Relaxed structures: CeLaSb2Te2

One point defect at a time was put into CeLaSb2Te2: Te vacancy (next to 4 Ce and 1 La); Ce-on-La antisite; La-on-Ce antisite. The perfect cell has 24 atoms. Its lattice was held, and the atoms relaxed.

A neutral Te vacancy (next to 4 Ce and 1 La) in CeLaSb2Te2 (P4mm), 24-atom cell, spin-polarized, relaxed in PBEsol (VASP):
{"group": "I4mm", "cell": {"a": 8.678, "c": 18.505}, "sites": [["Ce", "8c", 0.243, 0.243, 0.6357], ["La", "2a", 0, 0, 0.3673], ["La", "2a", 0, 0, 0.863], ["La", "4b", 0, 0.5, 0.3642], ["Sb", "8d", 0, 0.2477, 0.0048], ["Sb", "8d", 0, 0.2499, 0.5025], ["Te", "2a", 0, 0, 0.6826], ["Te", "4b", 0, 0.5, 0.1822], ["Te", "8c", 0.2461, 0.2461, 0.3102]]}

A neutral La-on-Ce antisite in CeLaSb2Te2 (P4mm), 24-atom cell, spin-polarized, relaxed in PBEsol (VASP):
{"group": "I4mm", "cell": {"a": 8.678, "c": 18.505}, "sites": [["Ce", "2a", 0, 0, 0.8871], ["Ce", "4b", 0, 0.5, 0.3875], ["La", "2a", 0, 0, 0.3885], ["La", "8c", 0.2499, 0.2499, 0.1126], ["Sb", "8d", 0, 0.2508, 0.7528], ["Sb", "8d", 0, 0.2522, 0.252], ["Te", "2a", 0, 0, 0.0624], ["Te", "2a", 0, 0, 0.5648], ["Te", "4b", 0, 0.5, 0.0616], ["Te", "8c", 0.2463, 0.2463, 0.9324]]}
